Relaxed structures: Ga5PAs4

One point defect at a time was put into Ga5PAs4: As-on-Ga antisite (site 4 of 5); P-on-Ga antisite (site 5 of 5); As vacancy (site 4 of 4). The perfect cell has 30 atoms. Its lattice was held, and the atoms relaxed.

Ga5PAs4 (Cm), relaxed in PBE (VASP):
{"group": "Cm", "cell": {"a": 6.98, "b": 4.03, "c": 16.611, "beta": 98.05}, "sites": [["As", "2a", 0.1515, 0, 0.4535], ["As", "2a", 0.2504, 0.5, 0.2513], ["As", "2a", 0.3498, 0, 0.0489], ["As", "2a", 0.4484, 0.5, 0.8466], ["Ga", "2a", 0.0979, 0.5, 0.7951], ["Ga", "2a", 0.2015, 0, 0.6048], ["Ga", "2a", 0.3012, 0.5, 0.4023], ["Ga", "2a", 0.4, 0, 0.1999], ["Ga", "2a", 0.4993, 0.5, 0.9976], ["P", "2a", 0.0499, 0.5, 0.65]]}

A neutral As-on-Ga antisite (site 4 of 5) in Ga5PAs4 (Cm), 30-atom cell, spin-polarized, relaxed in PBE (VASP):
30
Lattice="-6.0452 -3.4902 0 6.0452 -3.4902 0 2.0151 1.1634 16.4468" pbc="T T T"
As 0.003 -4.664 0.776
As 4.023 -4.646 0.776
As 2.023 -1.159 0.77
Ga 0.004 -4.671 3.245
Ga 4.017 -4.642 3.245
Ga 2.036 -1.151 3.241
As 0.008 -2.322 3.98
As -4.026 -2.325 4.115
As 4.034 -2.324 4.115
Ga -4.029 -2.33 6.594
As -0.003 -2.328 6.618
Ga 4.028 -2.324 6.594
As -2.097 -3.537 7.532
As 2.094 -3.536 7.522
As 6.045 -3.399 7.522
Ga -2.029 -3.498 10.017
Ga 2.015 -3.497 10.009
Ga 6.039 -3.487 10.009
P -0.005 -4.654 10.713
P -2.018 -1.168 10.713
P 2.004 -1.17 10.713
Ga 0.002 -4.648 13.094
Ga -2.009 -1.165 13.094
Ga 2.011 -1.166 13.087
As -4.026 -2.328 13.917
As 0.006 -2.324 13.931
As 4.031 -2.323 13.917
Ga -4.03 -2.33 16.389
Ga 0.006 -2.323 16.399
Ga 4.028 -2.325 16.389

A neutral P-on-Ga antisite (site 5 of 5) in Ga5PAs4 (Cm), 30-atom cell, spin-polarized, relaxed in PBE (VASP):
30
Lattice="-6.0452 -3.4902 0 6.0452 -3.4902 0 2.0151 1.1634 16.4468" pbc="T T T"
As 0.023 -4.64 0.747
As 4.041 -4.646 0.779
As 2.028 -1.158 0.779
P -0.011 -4.66 3.319
Ga 4.023 -4.653 3.254
Ga 2.012 -1.17 3.254
As -4.023 -2.333 4.158
As -0.002 -2.318 4.158
As 3.999 -2.345 4.184
Ga 1.997 -5.819 6.65
Ga -0.01 -2.341 6.65
Ga 4.016 -2.335 6.667
As -2.031 -3.493 7.47
As 2.003 -3.497 7.482
As -0.01 -0.013 7.47
Ga -2.01 -3.488 9.962
Ga 2.014 -3.491 9.963
Ga 0.004 0.003 9.962
P 0.005 -4.651 10.692
P 4.035 -4.65 10.687
P 2.021 -1.161 10.687
Ga 0.005 -4.651 13.07
Ga -2.013 -1.164 13.069
Ga 2.016 -1.161 13.069
As -4.027 -2.328 13.91
As 0 -2.323 13.91
As 4.036 -2.324 13.898
Ga -4.018 -2.321 16.384
Ga 0.011 -2.319 16.384
Ga 4.047 -2.317 16.372

A neutral As vacancy (site 4 of 4) in Ga5PAs4 (Cm), 30-atom cell, spin-polarized, relaxed in PBE (VASP):
29
Lattice="-6.0452 -3.4902 0 6.0452 -3.4902 0 2.0151 1.1634 16.4468" pbc="T T T"
Ga -0.035 -6.685 0.067
Ga -1.776 -3.668 0.067
Ga 1.663 -3.693 0.108
As -2.028 -1.177 0.724
As 1.997 -1.167 0.724
Ga -1.998 -1.159 3.175
Ga 2.027 -1.151 3.175
Ga 0.015 -4.645 3.307
As -4.002 -2.324 4.067
As 0.016 -2.304 4.067
As 4.03 -2.327 4.059
Ga 2.005 -5.803 6.583
Ga 0.007 -2.343 6.583
Ga 4.049 -2.316 6.578
As -2.019 -3.481 7.429
As 2.028 -3.483 7.442
As 0.006 -0.008 7.429
Ga -2.011 -3.484 9.949
Ga 0.008 0.001 9.949
Ga 2.026 -3.484 9.965
P 0 -4.654 10.694
P -2 -1.164 10.708
P 2.022 -1.149 10.708
Ga 0.002 -4.652 13.11
Ga 4.026 -4.639 13.128
Ga 2.025 -1.175 13.128
As 2.013 -5.792 13.981
As 0.02 -2.341 13.981
As 4.018 -2.334 14.009
